Crystal record: InGaAl2Sb2As2 (Cm)

This crystal was derived from InGaAl2As4 (Cm; itself made from AlAs by substitution) by replacing 50% of the As by Sb in an ordered pattern.

Our DFT code relaxed the cell in r2SCAN, with our DFT code's soft PAW datasets, plane waves to 500 eV, Gaussian smearing of 0.02 eV. That geometry also served for the hybrid HSE06 (VASP). A copy was also relaxed with PBEsol (our DFT code).

Computing times, on virtual CPUs of a shared AMD EPYC server
Method | k-points | One run
r2SCAN (our DFT code) | 6×6×4 | 2.1 min on 1 CPU
PBEsol (our DFT code) | 6×6×4 | 65 s on 1 CPU
LAK (VASP) | 6×6×4 | not given
TASK (VASP) | 6×6×4 | not given
HSE06 (VASP) | 4×4×2 | not given
DD-r2SCANH (our DFT code) | 4×4×2 | 67 s on 2 CPUs
One run is the wall time to compute the 8-atom cell from scratch, at fixed geometry with those k-points, plus any analysis of its bands, orbitals and charges, which differs between methods. One run of DD-r2SCANH (our DFT code) leaves out the run for its permittivity.

Spin-orbit coupling is left out of the properties listed below, though the crystal holds Sb. The hardness isn't simulated, but is estimated as 0.151 times the shear modulus, by Teter's empirical rule. In tests on known covalent crystals, that was typically within 20% of the measured hardness, and at times 50% off. It leaves out the hardening of real samples by alloying, dopants and other defects.

The crystal is monoclinic (Cm). Its primitive cell in extended XYZ format, in Å:
8
Lattice="7.0242 -2.125 -0.0089 7.0242 2.125 -0.0089 -1.2864 0 7.2914" pbc="T T T"
Al 12.66 0 7.118
Al 6.505 0 3.807
Ga 2.468 0 5.544
Sb 7.512 0 1.315
Sb 3.906 0 3.346
As 0.034 0 5.069
As 10.22 0 6.665
In 10.291 0 1.693

Band gap (eV): r2SCAN gives 0.57, HSE06 gives 0.89, PBEsol gives 0.18
Formation energy (eV/atom): r2SCAN gives −0.345, PBEsol gives −0.190
Volume per atom (Å³): r2SCAN gives 27.20, PBEsol gives 26.95
Bulk modulus (GPa): PBEsol gives 57
Vickers hardness estimate (GPa): PBEsol gives 4.6

In r2SCAN the gap is direct; the valence edge is mainly Sb p and As p.

At 0 K, r2SCAN finds no imaginary vibration at the zone centre. Its r2SCAN energy of mixing from InGaAl2As4 and InGaAl2Sb4 in the Cm structure is +34 meV/atom.